Trigonal MnSnO3 from first principles

The starting structure is Materials Project mp-20569.

VASP relaxed the atoms and the lattice in PBE+U, with PBE PAW potentials (O, Mn_pv, Sn_d), a 520 eV cutoff, Gaussian smearing of 0.05 eV, U = 3.9 eV on Mn d and 5×5×5 k-points along the computed cell's own vectors. r2SCAN was run once at that geometry, with no U, from the same starting spins. The spins are collinear and spin–orbit coupling is left out, so no moment has an orbital part. An atom's moment is the part within a sphere round it, so the atoms' moments needn't add up to the cell's. In a test, such moments on V to Ni lay typically 0.2 to 0.4 μB from measured ordered moments. In a test, a search of spin orders like the one below ended with antiparallel spins for three in four known antiferromagnets, and with parallel ones for seven in eight ferromagnets.

Computing times, on virtual CPUs of a shared server
Method | k-points | Work | Runs | Total CPU time
PBE+U (VASP) | 5×5×5 | 1 cell of 10 atoms, relaxed | 7 | 71 min
r2SCAN (VASP) | 5×5×5 | 1 cell of 10 atoms, fixed geometry | 1 | 12 min
A total includes any relaxation, mostly from another method's geometry, and further runs for band edges, spin states, other properties or references, whose cells and meshes can differ.

The PBE+U formation energy is against the pure elements, each relaxed by the same method but with no U on Mn. It includes the fitted corrections of Wang et al. (2021) that the Materials Project uses: −0.687 eV for each O and −1.668 eV for each Mn. In a test on known compounds, such values lay typically 0.05 eV per atom from measured enthalpies, and over 0.18 in one case of ten. It doesn't show whether the crystal is stable against other compounds.

Net spin moment of the 10-atom cell: PBE+U gives 0.00 μB, r2SCAN gives 0.00 μB
Formation energy: PBE+U gives −2.078 eV/atom
Volume: PBE+U gives 12.58 Å³ per atom

In PBE+U the state given has antiparallel spins that cancel, and a gap at the computed k-points. Its spins started with sizes of 5 μB on Mn. The crystal was first relaxed from a start with parallel spins, and two other patterns of signs were then tried at that geometry. The lower lay 17 meV per atom of Mn below the first state, so it was relaxed in its turn and is the one given. The first had parallel spins, with a net moment of 10.00 μB for this cell. An order that wasn't tried may lie lower. The relaxation kept the symmetry of the atoms and their starting spins. Any distortions of under 0.02 Å were then averaged out.

The crystal is trigonal (R-3). Its 10-atom cell in JSON:
{"lattice_angstrom": [[2.7184, 1.5695, 4.915], [-2.7184, 1.5695, 4.915], [0.0, -3.139, 4.915]], "species": ["O", "O", "O", "O", "O", "O", "Mn", "Mn", "Sn", "Sn"], "fractional": [[0.4455, 0.0457, 0.7701], [0.0457, 0.7701, 0.4455], [0.7701, 0.4455, 0.0457], [0.5545, 0.9543, 0.2299], [0.2299, 0.5545, 0.9543], [0.9543, 0.2299, 0.5545], [0.3612, 0.3612, 0.3612], [0.6388, 0.6388, 0.6388], [0.1511, 0.1511, 0.1511], [0.8489, 0.8489, 0.8489]]}

Spin moments in μB, in the same order of atoms:
PBE+U: 0.00 0.00 0.00 0.00 0.00 0.00 4.62 −4.62 −0.01 0.01
r2SCAN: 0.01 0.01 0.01 −0.01 −0.01 −0.01 4.55 −4.55 −0.01 0.01

The measured lattice constant a is 5.3585 Å (Crystallography Open Database entry 1004021, 1979), while PBE+U gives 5.437 Å. The measured lattice constant c is 14.5047 Å (Crystallography Open Database entry 1004021, 1979), while PBE+U gives 14.745 Å.